Relaxed structures: MgZr2TiBi2

Films of MgZr2TiBi2 with (100) faces were cut to different thicknesses. Each has the bulk's composition, and bare surfaces. Indices refer to the conventional cell of the ordered crystal (Immm). On the tetragonal axes of the simpler crystal in which Mg and Ti aren't told apart, (100) is of the type {100}. The in-plane lattice was held at the bulk's, and all atoms relaxed.

The (100) surface of MgZr2TiBi2 (Immm), 6.3 Å film, relaxed in PBE (VASP):
18
Lattice="14.9235 0 0 0 4.4482 0 0 0 17.1702" pbc="T T F"
Mg 0 0 6.115
Bi 5.447 2.224 6.335
Bi 9.476 2.224 6.335
Ti 7.462 0 6.88
Zr 2.53 2.224 6.894
Zr 12.394 2.224 6.894
Bi 1.881 0 8.585
Zr 4.918 0 8.585
Zr 10.006 0 8.585
Bi 13.042 0 8.585
Ti 0 2.224 8.585
Mg 7.462 2.224 8.585
Ti 7.462 0 10.29
Zr 2.53 2.224 10.276
Zr 12.394 2.224 10.276
Bi 5.447 2.224 10.835
Bi 9.476 2.224 10.835
Mg 0 0 11.055
